Relaxed structures: LaPd2As2

Biaxial strain was applied to LaPd2As2 in the (001) plane. Positive strain is tensile. Indices refer to the conventional cell of the ordered crystal (I4/mmm). The atoms and the rest of the lattice relaxed, so that the only stress is the imposed one.

LaPd2As2 (I4/mmm), +1.5% biaxial strain in the (001) plane, relaxed in r2SCAN (VASP):
{"group": "I4/mmm", "cell": {"a": 4.394, "c": 10.267}, "sites": [["As", "4e", 0, 0, 0.3778], ["La", "2a", 0, 0, 0], ["Pd", "4d", 0, 0.5, 0.25]]}

LaPd2As2 (I4/mmm), +1.5% biaxial strain in the (001) plane, relaxed in PBEsol (VASP):
{"group": "I4/mmm", "cell": {"a": 4.341, "c": 10.211}, "sites": [["As", "4e", 0, 0, 0.3773], ["La", "2a", 0, 0, 0], ["Pd", "4d", 0, 0.5, 0.25]]}

LaPd2As2 (I4/mmm), +3% biaxial strain in the (001) plane, relaxed in r2SCAN (VASP):
{"group": "I4/mmm", "cell": {"a": 4.459, "c": 10.091}, "sites": [["As", "4e", 0, 0, 0.376], ["La", "2a", 0, 0, 0], ["Pd", "4d", 0, 0.5, 0.25]]}

LaPd2As2 (I4/mmm), +3% biaxial strain in the (001) plane, relaxed in PBEsol (VASP):
{"group": "I4/mmm", "cell": {"a": 4.405, "c": 10.035}, "sites": [["As", "4e", 0, 0, 0.3754], ["La", "2a", 0, 0, 0], ["Pd", "4d", 0, 0.5, 0.25]]}

LaPd2As2 (I4/mmm), +4.5% biaxial strain in the (001) plane, relaxed in r2SCAN (VASP):
{"group": "I4/mmm", "cell": {"a": 4.524, "c": 9.923}, "sites": [["As", "4e", 0, 0, 0.374], ["La", "2a", 0, 0, 0], ["Pd", "4d", 0, 0.5, 0.25]]}

LaPd2As2 (I4/mmm), +4.5% biaxial strain in the (001) plane, relaxed in PBEsol (VASP):
{"group": "I4/mmm", "cell": {"a": 4.469, "c": 9.867}, "sites": [["As", "4e", 0, 0, 0.3734], ["La", "2a", 0, 0, 0], ["Pd", "4d", 0, 0.5, 0.25]]}

LaPd2As2 (I4/mmm), +4.5% biaxial strain in the (001) plane, other dimensions held, relaxed in r2SCAN (VASP):
{"group": "I4/mmm", "cell": {"a": 4.524, "c": 10.453}, "sites": [["As", "4e", 0, 0, 0.3754], ["La", "2a", 0, 0, 0], ["Pd", "4d", 0, 0.5, 0.25]]}

LaPd2As2 (I4/mmm), +4.5% biaxial strain in the (001) plane, other dimensions held, relaxed in PBEsol (VASP):
{"group": "I4/mmm", "cell": {"a": 4.469, "c": 10.397}, "sites": [["As", "4e", 0, 0, 0.3746], ["La", "2a", 0, 0, 0], ["Pd", "4d", 0, 0.5, 0.25]]}
